Relaxed structures: Cr5P4I4

Biaxial strain was applied to Cr5P4I4 in the (0001) plane. Positive strain is tensile. Indices refer to the conventional cell of the ordered crystal (P3m1). The atoms and the rest of the lattice relaxed, so that the only stress is the imposed one.

Cr5P4I4 (P3m1), +1% biaxial strain in the (0001) plane, spin-polarized, relaxed in PBEsol:
{"group": "P3m1", "cell": {"a": 7.355, "c": 5.822}, "sites": [["Cr", "1b", "1/3", "2/3", 0.0119], ["Cr", "1b", "1/3", "2/3", 0.4561], ["Cr", "3d", 0.3402, 0.1701, 0.0653], ["I", "1c", "2/3", "1/3", 0.7542], ["I", "3d", 0.1607, 0.3215, 0.7274], ["P", "1a", 0, 0, 0.2061], ["P", "3d", 0.023, 0.5115, 0.2312]]}

Cr5P4I4 (P3m1), +2% biaxial strain in the (0001) plane, spin-polarized, relaxed in PBEsol:
{"group": "P3m1", "cell": {"a": 7.428, "c": 5.781}, "sites": [["Cr", "1b", "1/3", "2/3", 0.0098], ["Cr", "1b", "1/3", "2/3", 0.4568], ["Cr", "3d", 0.3393, 0.1696, 0.0663], ["I", "1c", "2/3", "1/3", 0.757], ["I", "3d", 0.1608, 0.3216, 0.7276], ["P", "1a", 0, 0, 0.2051], ["P", "3d", 0.0245, 0.5123, 0.2298]]}

Cr5P4I4 (P3m1), +3% biaxial strain in the (0001) plane, spin-polarized, relaxed in PBEsol:
{"group": "P3m1", "cell": {"a": 7.501, "c": 5.743}, "sites": [["Cr", "1b", "1/3", "2/3", 0.0078], ["Cr", "1b", "1/3", "2/3", 0.4571], ["Cr", "3d", 0.3384, 0.1692, 0.0674], ["I", "1c", "2/3", "1/3", 0.7601], ["I", "3d", 0.161, 0.3219, 0.7279], ["P", "1a", 0, 0, 0.2039], ["P", "3d", 0.0261, 0.5131, 0.2285]]}

Cr5P4I4 (P3m1), +3% biaxial strain in the (0001) plane, other dimensions held, spin-polarized, relaxed in PBEsol:
{"group": "P3m1", "cell": {"a": 7.501, "c": 5.867}, "sites": [["Cr", "1b", "1/3", "2/3", 0.0094], ["Cr", "1b", "1/3", "2/3", 0.4528], ["Cr", "3d", 0.3386, 0.1693, 0.0681], ["I", "1c", "2/3", "1/3", 0.7678], ["I", "3d", 0.1622, 0.3244, 0.729], ["P", "1a", 0, 0, 0.199], ["P", "3d", 0.0267, 0.5134, 0.2266]]}
